Relaxed structures: Cs4Cu2SbBi

One point defect at a time was put into Cs4Cu2SbBi: Sb vacancy; Cs vacancy (16-fold site); Sb-on-Bi antisite. The perfect cell has 32 atoms. Its lattice was held, and the atoms relaxed.

Cs4Cu2SbBi (Amm2), relaxed in SG4 (VASP):
{"group": "Amm2", "cell": {"a": 6.815, "b": 11.73, "c": 7.887}, "sites": [["Bi", "2a", 0, 0, 0.4466], ["Cs", "4d", 0, 0.1616, 0.9909], ["Cs", "4e", 0.5, 0.1668, 0.3415], ["Cu", "4c", 0.2729, 0, 0.6734], ["Sb", "2b", 0.5, 0, 0.9188]]}

Cs4Cu2SbBi (Amm2), relaxed in r2SCAN+D3(BJ) (our DFT code):
{"group": "Amm2", "cell": {"a": 6.972, "b": 11.761, "c": 7.839}, "sites": [["Bi", "2a", 0, 0, 0.4438], ["Cs", "4d", 0, 0.1626, 0.992], ["Cs", "4e", 0.5, 0.1659, 0.3447], ["Cu", "4c", 0.2616, 0, 0.675], ["Sb", "2b", 0.5, 0, 0.9097]]}

A neutral Sb vacancy in Cs4Cu2SbBi (Amm2), 32-atom cell, spin-polarized, relaxed in r2SCAN (our DFT code):
{"group": "Amm2", "cell": {"a": 11.886, "b": 14.181, "c": 15.781}, "sites": [["Bi", "4d", 0, 0.2386, 0.5109], ["Bi", "4e", 0.5, 0.2307, 0.2764], ["Cs", "4c", 0.1642, 0, 0.5842], ["Cs", "4c", 0.1667, 0, 0.0605], ["Cs", "4c", 0.3212, 0, 0.3421], ["Cs", "4c", 0.3369, 0, 0.8185], ["Cs", "8f", 0.1603, 0.2458, 0.2563], ["Cs", "8f", 0.3402, 0.2496, 0.0093], ["Cu", "4d", 0, 0.0823, 0.4165], ["Cu", "4d", 0, 0.1229, 0.9073], ["Cu", "4e", 0.5, 0.0956, 0.1647], ["Cu", "4e", 0.5, 0.1327, 0.6687], ["Sb", "2a", 0, 0, 0.7957], ["Sb", "2b", 0.5, 0, 0.0321], ["Sb", "2b", 0.5, 0, 0.5645]]}

A neutral Sb vacancy in Cs4Cu2SbBi (Amm2), 32-atom cell, spin-polarized, relaxed in PBEsol (our DFT code):
{"group": "Amm2", "cell": {"a": 11.688, "b": 13.749, "c": 15.626}, "sites": [["Bi", "4d", 0, 0.2469, 0.5055], ["Bi", "4e", 0.5, 0.2334, 0.2806], ["Cs", "4c", 0.1644, 0, 0.5769], ["Cs", "4c", 0.1694, 0, 0.0723], ["Cs", "4c", 0.3234, 0, 0.3424], ["Cs", "4c", 0.3349, 0, 0.8212], ["Cs", "8f", 0.1601, 0.2494, 0.2591], ["Cs", "8f", 0.3403, 0.2494, 0.0103], ["Cu", "4d", 0, 0.0854, 0.4102], ["Cu", "4d", 0, 0.1008, 0.9092], ["Cu", "4e", 0.5, 0.0965, 0.167], ["Cu", "4e", 0.5, 0.1306, 0.6684], ["Sb", "2a", 0, 0, 0.7784], ["Sb", "2b", 0.5, 0, 0.0324], ["Sb", "2b", 0.5, 0, 0.5587]]}

A neutral Sb vacancy in Cs4Cu2SbBi (Amm2), 32-atom cell, spin-polarized, relaxed in r2SCAN+D3(BJ) (our DFT code):
{"group": "Amm2", "cell": {"a": 11.761, "b": 13.944, "c": 15.677}, "sites": [["Bi", "4d", 0, 0.2409, 0.5113], ["Bi", "4e", 0.5, 0.232, 0.2789], ["Cs", "4c", 0.1655, 0, 0.5827], ["Cs", "4c", 0.1678, 0, 0.0668], ["Cs", "4c", 0.3189, 0, 0.343], ["Cs", "4c", 0.3355, 0, 0.82], ["Cs", "8f", 0.1607, 0.2462, 0.2553], ["Cs", "8f", 0.3394, 0.2495, 0.0082], ["Cu", "4d", 0, 0.0836, 0.414], ["Cu", "4d", 0, 0.1174, 0.9081], ["Cu", "4e", 0.5, 0.0961, 0.1659], ["Cu", "4e", 0.5, 0.1321, 0.6681], ["Sb", "2a", 0, 0, 0.7901], ["Sb", "2b", 0.5, 0, 0.032], ["Sb", "2b", 0.5, 0, 0.5611]]}

A neutral Cs vacancy (16-fold site) in Cs4Cu2SbBi (Amm2), 32-atom cell, spin-polarized, relaxed in r2SCAN (our DFT code):
31
Lattice="7.0907 0 -7.8906 7.0907 0 7.8906 0 -11.886 0" pbc="T T T"
Bi 7.091 -0.004 -4.395
Cs 7.091 -3.963 -4.073
Cs 7.091 -7.864 -4.034
Cu 5.344 -0.089 -2.514
Cu 8.838 -0.089 -2.514
Cs 3.525 -8.003 -1.297
Cs 10.657 -8.003 -1.297
Cs 3.47 -4.057 -1.308
Cs 10.711 -4.057 -1.308
Sb 3.675 -0.111 -0.664
Sb 10.506 -0.111 -0.664
Bi 7.091 -5.966 -0.517
Cs 7.091 -9.975 0.048
Cs 7.091 -2.047 0.196
Cu 5.208 -5.916 1.249
Cu 8.974 -5.916 1.249
Cu 1.75 -5.991 1.309
Cu 12.431 -5.991 1.309
Cs 3.557 -9.98 2.757
Cs 10.625 -9.98 2.757
Cs 3.825 -2.043 2.898
Cs 10.356 -2.043 2.898
Sb 3.485 -5.994 3.047
Sb 10.696 -5.994 3.047
Bi 7.091 -11.508 3.8
Cs 7.091 -7.201 3.777
Cu 5.163 -11.741 5.487
Cu 9.018 -11.741 5.487
Bi 7.091 -5.97 7.361
Cs 7.091 -1.964 7.674
Cs 7.091 -9.954 7.843

A neutral Cs vacancy (16-fold site) in Cs4Cu2SbBi (Amm2), 32-atom cell, spin-polarized, relaxed in PBEsol (our DFT code) (doubtful):
31
Lattice="6.8743 0 -7.8132 6.8743 0 7.8132 0 -11.6882 0" pbc="T T T"
Bi 6.874 -0.002 -4.349
Cs 6.874 -7.734 -4.002
Cs 6.874 -3.907 -4.034
Cu 5.103 -0.07 -2.496
Cu 8.645 -0.07 -2.496
Cs 3.411 -7.879 -1.299
Cs 10.338 -7.879 -1.299
Cs 3.372 -3.973 -1.309
Cs 10.376 -3.973 -1.309
Sb 3.548 -0.11 -0.568
Sb 10.2 -0.11 -0.568
Bi 6.874 -5.876 -0.518
Cs 6.874 -9.819 0.025
Cs 6.874 -2.02 0.171
Cu 4.991 -5.834 1.238
Cu 8.757 -5.834 1.238
Cu 1.734 -5.879 1.289
Cu 12.015 -5.879 1.289
Cs 3.453 -9.777 2.712
Cs 10.295 -9.777 2.712
Cs 3.685 -2.009 2.849
Cs 10.064 -2.009 2.849
Sb 3.369 -5.879 3.109
Sb 10.379 -5.879 3.109
Bi 6.874 -11.329 3.73
Cs 6.874 -7.103 3.73
Cu 4.948 -11.558 5.407
Cu 8.801 -11.558 5.407
Bi 6.874 -5.89 7.257
Cs 6.874 -1.94 7.599
Cs 6.874 -9.811 7.75

A neutral Cs vacancy (16-fold site) in Cs4Cu2SbBi (Amm2), 32-atom cell, spin-polarized, relaxed in r2SCAN+D3(BJ) (our DFT code):
31
Lattice="6.9719 0 -7.8386 6.9719 0 7.8386 0 -11.7607 0" pbc="T T T"
Bi 6.972 -0.017 -4.412
Cs 6.972 -7.807 -3.985
Cs 6.972 -3.916 -4.007
Cu 5.273 -0.088 -2.495
Cu 8.671 -0.088 -2.495
Cs 3.473 -7.916 -1.3
Cs 10.471 -7.916 -1.3
Cs 3.413 -3.984 -1.33
Cs 10.531 -3.984 -1.33
Sb 3.631 -0.099 -0.626
Sb 10.313 -0.099 -0.626
Bi 6.972 -5.905 -0.528
Cs 6.972 -9.857 0.073
Cs 6.972 -2.049 0.265
Cu 5.108 -5.839 1.246
Cu 8.835 -5.839 1.246
Cu 1.699 -5.919 1.289
Cu 12.245 -5.919 1.289
Cs 3.489 -9.857 2.73
Cs 10.455 -9.857 2.73
Cs 3.733 -2.027 2.864
Cs 10.21 -2.027 2.864
Sb 3.406 -5.926 3.051
Sb 10.538 -5.926 3.051
Cs 6.972 -7.195 3.734
Bi 6.972 -11.426 3.758
Cu 5.056 -11.627 5.449
Cu 8.888 -11.627 5.449
Bi 6.972 -5.9 7.25
Cs 6.972 -1.954 7.65
Cs 6.972 -9.836 7.793

A neutral Sb-on-Bi antisite in Cs4Cu2SbBi (Amm2), 32-atom cell, relaxed in r2SCAN (our DFT code):
{"group": "Amm2", "cell": {"a": 11.886, "b": 14.181, "c": 15.781}, "sites": [["Bi", "2a", 0, 0, 0.7766], ["Bi", "2b", 0.5, 0, 0.0262], ["Bi", "2b", 0.5, 0, 0.5263], ["Cs", "4c", 0.1607, 0, 0.5041], ["Cs", "4c", 0.1618, 0, 0.0042], ["Cs", "4c", 0.3369, 0, 0.2543], ["Cs", "4c", 0.3382, 0, 0.7548], ["Cs", "8f", 0.1639, 0.2485, 0.3266], ["Cs", "8f", 0.3358, 0.2499, 0.5761], ["Cu", "4d", 0, 0.1254, 0.1645], ["Cu", "4d", 0, 0.1298, 0.6624], ["Cu", "4e", 0.5, 0.1294, 0.4117], ["Cu", "4e", 0.5, 0.1299, 0.9119], ["Sb", "2a", 0, 0, 0.2758], ["Sb", "4d", 0, 0.2472, 0.0502], ["Sb", "4e", 0.5, 0.2498, 0.2972]]}

A neutral Sb-on-Bi antisite in Cs4Cu2SbBi (Amm2), 32-atom cell, relaxed in PBEsol (our DFT code):
{"group": "Amm2", "cell": {"a": 11.688, "b": 13.749, "c": 15.626}, "sites": [["Bi", "2a", 0, 0, 0.7782], ["Bi", "2b", 0.5, 0, 0.0267], ["Bi", "2b", 0.5, 0, 0.5269], ["Cs", "4c", 0.1605, 0, 0.5043], ["Cs", "4c", 0.1618, 0, 0.0043], ["Cs", "4c", 0.3371, 0, 0.2547], ["Cs", "4c", 0.3384, 0, 0.7552], ["Cs", "8f", 0.1653, 0.2484, 0.3281], ["Cs", "8f", 0.3344, 0.25, 0.5774], ["Cu", "4d", 0, 0.1284, 0.1648], ["Cu", "4d", 0, 0.133, 0.6631], ["Cu", "4e", 0.5, 0.1341, 0.4124], ["Cu", "4e", 0.5, 0.1346, 0.9126], ["Sb", "2a", 0, 0, 0.277], ["Sb", "4d", 0, 0.2473, 0.0451], ["Sb", "4e", 0.5, 0.2498, 0.2915]]}

A neutral Sb-on-Bi antisite in Cs4Cu2SbBi (Amm2), 32-atom cell, relaxed in SG4 (VASP):
{"group": "Amm2", "cell": {"a": 11.73, "b": 13.629, "c": 15.774}, "sites": [["Bi", "2a", 0, 0, 0.7787], ["Bi", "2b", 0.5, 0, 0.0257], ["Bi", "2b", 0.5, 0, 0.5262], ["Cs", "4c", 0.1609, 0, 0.5035], ["Cs", "4c", 0.1623, 0, 0.0028], ["Cs", "4c", 0.3366, 0, 0.2535], ["Cs", "4c", 0.3381, 0, 0.7541], ["Cs", "8f", 0.1656, 0.2484, 0.329], ["Cs", "8f", 0.3336, 0.25, 0.0789], ["Cu", "4d", 0, 0.128, 0.1652], ["Cu", "4d", 0, 0.1335, 0.6634], ["Cu", "4e", 0.5, 0.1361, 0.4126], ["Cu", "4e", 0.5, 0.1368, 0.9126], ["Sb", "2a", 0, 0, 0.2783], ["Sb", "4d", 0, 0.2469, 0.0452], ["Sb", "4e", 0.5, 0.2496, 0.29]]}

A neutral Sb-on-Bi antisite in Cs4Cu2SbBi (Amm2), 32-atom cell, relaxed in r2SCAN+D3(BJ) (our DFT code):
{"group": "Amm2", "cell": {"a": 11.761, "b": 13.944, "c": 15.677}, "sites": [["Bi", "2a", 0, 0, 0.7789], ["Bi", "2b", 0.5, 0, 0.0278], ["Bi", "2b", 0.5, 0, 0.5281], ["Cs", "4c", 0.1618, 0, 0.503], ["Cs", "4c", 0.163, 0, 0.0031], ["Cs", "4c", 0.3358, 0, 0.2532], ["Cs", "4c", 0.3372, 0, 0.7537], ["Cs", "8f", 0.1649, 0.2485, 0.3272], ["Cs", "8f", 0.3344, 0.2499, 0.5771], ["Cu", "4d", 0, 0.1254, 0.1647], ["Cu", "4d", 0, 0.1299, 0.6628], ["Cu", "4e", 0.5, 0.13, 0.412], ["Cu", "4e", 0.5, 0.1307, 0.9121], ["Sb", "2a", 0, 0, 0.2781], ["Sb", "4d", 0, 0.2473, 0.0485], ["Sb", "4e", 0.5, 0.2497, 0.295]]}
